Computed properties of Ru5Co3PtNi (P4mm)

Ru5Co3PtNi was built from Fe5Co3PtNi (P4mm; itself made from CoFe by substitution) by replacing Fe by Ru.

PBEsol: plane-wave DFT (VASP), gave the structure
MACE-MPA-0: machine-learned potential, relaxed for itself
r2SCAN: meta-GGA DFT (VASP), at the PBEsol geometry

Computing times, on virtual CPUs of a shared Intel Xeon server
Method | k-points | One run
PBEsol (VASP) | 11×11×2 | 3.4 min on 8 CPUs
r2SCAN (VASP) | 11×11×2 | 12 min on 8 CPUs
MACE-MPA-0 | n/a | under 1 s on 1 CPU
One run is the wall time to compute the 10-atom cell from scratch, at fixed geometry with those k-points, plus any analysis of its bands, orbitals and charges, which differs between methods.

The density of states is a broadened average over interpolated bands, and can be 20% or more from the value at the Fermi level itself. The spins were started parallel, and another order may lie lower.

Property | PBEsol | MACE-MPA-0 | r2SCAN
Formation energy (eV/atom) | 0.146 | 0.172 | n/a
Spin moment per atom (μB) | 0.26 | n/a | 0.54
Volume per atom (Å³) | 12.28 | 12.92 | n/a
Bulk modulus (GPa) | n/a | 268 | n/a
Density of states at E_F (states/eV per atom) | 1.29 | n/a | 1.14

It has no band gap in PBEsol, and the states at the Fermi level are mainly Ru d and Co d.

At 0 K, MACE-MPA-0 finds no imaginary vibration at the zone centre. In PBEsol it is unstable against its elements.

{"space_group": "P4mm (No. 99)", "abc_angstrom": [2.597, 2.597, 18.203], "angles": [90, 90, 90], "sites": [["Ru", "1a", 0, 0, 0.0019], ["Ru", "1a", 0, 0, 0.1949], ["Ru", "1a", 0, 0, 0.3875], ["Ru", "1a", 0, 0, 0.6117], ["Ru", "1a", 0, 0, 0.804], ["Co", "1b", 0.5, 0.5, 0.0976], ["Co", "1b", 0.5, 0.5, 0.2931], ["Co", "1b", 0.5, 0.5, 0.7069], ["Ni", "1b", 0.5, 0.5, 0.9026], ["Pt", "1b", 0.5, 0.5, 0.4998]]}